Relaxed structures: Ga6P5As

One point defect at a time was put into Ga6P5As: P vacancy (site 2 of 5); As interstitial. The perfect cell has 36 atoms. Its lattice was held, and the atoms relaxed.

Ga6P5As (P3m1), relaxed in PBE (VASP):
{"group": "P3m1", "cell": {"a": 3.907, "c": 19.328}, "sites": [["As", "1c", "2/3", "1/3", 0.791], ["Ga", "1b", "1/3", "2/3", 0.1675], ["Ga", "1b", "1/3", "2/3", 0.4975], ["Ga", "1b", "1/3", "2/3", 0.8378], ["Ga", "1c", "2/3", "1/3", 0.0025], ["Ga", "1c", "2/3", "1/3", 0.3325], ["Ga", "1c", "2/3", "1/3", 0.6624], ["P", "1b", "1/3", "2/3", 0.2913], ["P", "1b", "1/3", "2/3", 0.6215], ["P", "1b", "1/3", "2/3", 0.9613], ["P", "1c", "2/3", "1/3", 0.1263], ["P", "1c", "2/3", "1/3", 0.4564]]}

A neutral P vacancy (site 2 of 5) in Ga6P5As (P3m1), 36-atom cell, spin-polarized, relaxed in PBE (VASP):
{"group": "P31m", "cell": {"a": 6.768, "c": 19.328}, "sites": [["As", "1a", 0, 0, 0.209], ["As", "2b", "1/3", "2/3", 0.2057], ["Ga", "1a", 0, 0, 0.3383], ["Ga", "1a", 0, 0, 0.6667], ["Ga", "1a", 0, 0, 0.9847], ["Ga", "2b", "1/3", "2/3", 0.3358], ["Ga", "2b", "1/3", "2/3", 0.6725], ["Ga", "2b", "1/3", "2/3", 0.9962], ["Ga", "3c", 0, 0.6644, 0.5035], ["Ga", "3c", 0, 0.6708, 0.1592], ["Ga", "3c", 0, 0.6874, 0.8383], ["P", "1a", 0, 0, 0.543], ["P", "2b", "1/3", "2/3", 0.5466], ["P", "2b", "1/3", "2/3", 0.8739], ["P", "3c", 0, 0.6649, 0.3782], ["P", "3c", 0, 0.6715, 0.0346], ["P", "3c", 0, 0.6728, 0.7127]]}

A neutral As interstitial in Ga6P5As (P3m1), 36-atom cell, relaxed in PBE (VASP):
37
Lattice="5.861 3.3838 0 5.861 -3.3838 0 0 0 -19.3285" pbc="T T T"
Ga 2.058 -1.122 -19.221
Ga 5.95 -1.121 -19.234
Ga 4.004 2.275 -19.218
P 5.937 -1.14 -16.86
P 2.045 -1.14 -16.848
P 3.992 2.256 -16.846
Ga 2.032 1.122 -16.085
Ga 5.944 1.114 -16.083
Ga 3.993 -2.264 -16.041
P 3.975 -2.28 -13.657
P 2.01 1.113 -13.714
P 5.927 1.097 -13.71
Ga 1.996 -1.134 -12.933
Ga 5.939 -1.143 -12.878
Ga 3.971 2.2 -12.92
P 7.814 2.255 -10.563
P 5.914 -1.165 -10.481
P 3.958 2.146 -10.54
Ga 9.735 1.046 -9.909
Ga 1.998 1.092 -9.671
Ga 5.925 1.1 -9.673
As 4.126 -0.851 -7.667
P 8.833 0.504 -7.678
P 7.796 -2.21 -7.259
P 5.935 1.335 -7.265
Ga 3.926 2.198 -6.428
Ga 1.903 -0.97 -6.346
Ga 6.101 -0.872 -6.334
As 4.03 2.273 -3.971
As 2.077 -1.102 -3.924
As 6.002 -1.087 -3.912
Ga 4.037 -2.244 -3.08
Ga 2.091 1.16 -3.033
Ga 5.974 1.163 -3.03
P 4.004 -2.247 -0.703
P 2.056 1.137 -0.667
P 5.958 1.146 -0.665
